Relaxed structures: SnSSe

In SnSSe, one S atom in 9 was replaced by P or Br. All runs used one cell of 27 atoms, in which the atoms and the lattice relaxed.

P substituting for S in SnSSe (P3m1), 1 in 9, relaxed in PBE+D3(BJ) (GPAW):
{"group": "R3m", "cell": {"a": 11.336, "c": 16.927}, "sites": [["P", "3a", 0, 0, 0.9887], ["S", "3a", 0, 0, 0.306], ["S", "3a", 0, 0, 0.6414], ["S", "18c", 0.0069, 0.3343, 0.31], ["Se", "9b", 0.2191, 0.1096, 0.8001], ["Se", "9b", 0.2199, 0.4397, 0.7959], ["Se", "9b", 0.2212, 0.1106, 0.4617], ["Sn", "9b", 0.1095, 0.219, 0.8992], ["Sn", "9b", 0.1108, 0.5554, 0.8879], ["Sn", "9b", 0.111, 0.2221, 0.5563]]}

Br substituting for S in SnSSe (P3m1), 1 in 9, relaxed in PBE+D3(BJ) (GPAW):
{"group": "R3m", "cell": {"a": 11.306, "c": 17.884}, "sites": [["Br", "3a", 0, 0, 0.9847], ["S", "3a", 0, 0, 0.3065], ["S", "3a", 0, 0, 0.6415], ["S", "18c", 0.001, 0.3339, 0.9737], ["Se", "9b", 0.2174, 0.1087, 0.1324], ["Se", "9b", 0.2211, 0.1106, 0.8027], ["Se", "9b", 0.2222, 0.1111, 0.4685], ["Sn", "9b", 0.0981, 0.549, 0.5535], ["Sn", "9b", 0.1103, 0.5552, 0.8922], ["Sn", "9b", 0.1105, 0.221, 0.5591]]}
